Relaxed structures: Nb5W3

One point defect at a time was put into Nb5W3: Nb vacancy (site 1 of 3); W-on-Nb antisite (site 2 of 3); W vacancy (site 1 of 2). The perfect cell has 32 atoms. Its lattice was held, and the atoms relaxed.

Nb5W3 (P4/mmm), relaxed in PBEsol:
{"group": "P4/mmm", "cell": {"a": 3.214, "c": 12.939}, "sites": [["Nb", "1a", 0, 0, 0], ["Nb", "2g", 0, 0, 0.2458], ["Nb", "2h", 0.5, 0.5, 0.3777], ["W", "1b", 0, 0, 0.5], ["W", "2h", 0.5, 0.5, 0.1248]]}

A neutral Nb vacancy (site 1 of 3) in Nb5W3 (P4/mmm), 32-atom cell, relaxed in r2SCAN:
{"group": "I4/mmm", "cell": {"a": 6.477, "c": 26.086}, "sites": [["Nb", "2b", 0, 0, 0.5], ["Nb", "4c", 0, 0.5, 0], ["Nb", "4e", 0, 0, 0.1211], ["Nb", "4e", 0, 0, 0.3762], ["Nb", "8g", 0, 0.5, 0.1211], ["Nb", "16m", 0.25, 0.25, 0.1883], ["W", "4d", 0, 0.5, 0.25], ["W", "4e", 0, 0, 0.249], ["W", "16m", 0.2486, 0.2486, 0.0612]]}

A neutral Nb vacancy (site 1 of 3) in Nb5W3 (P4/mmm), 32-atom cell, relaxed in PBEsol:
{"group": "I4/mmm", "cell": {"a": 6.429, "c": 25.878}, "sites": [["Nb", "2b", 0, 0, 0.5], ["Nb", "4c", 0, 0.5, 0], ["Nb", "4e", 0, 0, 0.1213], ["Nb", "4e", 0, 0, 0.3763], ["Nb", "8g", 0, 0.5, 0.1215], ["Nb", "16m", 0.2499, 0.2499, 0.188], ["W", "4d", 0, 0.5, 0.25], ["W", "4e", 0, 0, 0.249], ["W", "16m", 0.2489, 0.2489, 0.0613]]}

A neutral W-on-Nb antisite (site 2 of 3) in Nb5W3 (P4/mmm), 32-atom cell, relaxed in r2SCAN:
{"group": "I4mm", "cell": {"a": 6.477, "c": 26.086}, "sites": [["Nb", "2a", 0, 0, 0.0002], ["Nb", "2a", 0, 0, 0.3774], ["Nb", "2a", 0, 0, 0.5001], ["Nb", "2a", 0, 0, 0.6226], ["Nb", "2a", 0, 0, 0.8774], ["Nb", "4b", 0, 0.5, 0.0002], ["Nb", "4b", 0, 0.5, 0.1228], ["Nb", "4b", 0, 0.5, 0.3774], ["Nb", "8c", 0.2486, 0.2486, 0.1884], ["Nb", "8c", 0.2499, 0.2499, 0.8107], ["W", "2a", 0, 0, 0.1223], ["W", "2a", 0, 0, 0.2496], ["W", "2a", 0, 0, 0.7498], ["W", "4b", 0, 0.5, 0.2497], ["W", "8c", 0.2481, 0.2481, 0.0631], ["W", "8c", 0.2499, 0.2499, 0.4378]]}

A neutral W-on-Nb antisite (site 2 of 3) in Nb5W3 (P4/mmm), 32-atom cell, relaxed in PBEsol:
{"group": "I4mm", "cell": {"a": 6.429, "c": 25.878}, "sites": [["Nb", "2a", 0, 0, 0.0003], ["Nb", "2a", 0, 0, 0.3771], ["Nb", "2a", 0, 0, 0.5], ["Nb", "2a", 0, 0, 0.623], ["Nb", "2a", 0, 0, 0.877], ["Nb", "4b", 0, 0.5, 0.0002], ["Nb", "4b", 0, 0.5, 0.1231], ["Nb", "4b", 0, 0.5, 0.3771], ["Nb", "8c", 0.2487, 0.2487, 0.1882], ["Nb", "8c", 0.25, 0.25, 0.811], ["W", "2a", 0, 0, 0.1226], ["W", "2a", 0, 0, 0.2496], ["W", "2a", 0, 0, 0.7499], ["W", "4b", 0, 0.5, 0.2498], ["W", "8c", 0.2484, 0.2484, 0.063], ["W", "8c", 0.25, 0.25, 0.4378]]}

A neutral W vacancy (site 1 of 2) in Nb5W3 (P4/mmm), 32-atom cell, relaxed in r2SCAN:
{"group": "I4/mmm", "cell": {"a": 6.477, "c": 26.086}, "sites": [["Nb", "4d", 0, 0.5, 0.25], ["Nb", "4e", 0, 0, 0.1284], ["Nb", "4e", 0, 0, 0.2499], ["Nb", "4e", 0, 0, 0.3722], ["Nb", "8g", 0, 0.5, 0.1265], ["Nb", "16m", 0.2485, 0.2485, 0.0598], ["W", "2b", 0, 0, 0.5], ["W", "4c", 0, 0.5, 0], ["W", "16m", 0.2496, 0.2496, 0.3127]]}

A neutral W vacancy (site 1 of 2) in Nb5W3 (P4/mmm), 32-atom cell, relaxed in PBEsol:
{"group": "I4/mmm", "cell": {"a": 6.429, "c": 25.878}, "sites": [["Nb", "4d", 0, 0.5, 0.25], ["Nb", "4e", 0, 0, 0.1279], ["Nb", "4e", 0, 0, 0.2499], ["Nb", "4e", 0, 0, 0.3728], ["Nb", "8g", 0, 0.5, 0.1261], ["Nb", "16m", 0.2482, 0.2482, 0.06], ["W", "2b", 0, 0, 0.5], ["W", "4c", 0, 0.5, 0], ["W", "16m", 0.2497, 0.2497, 0.3128]]}
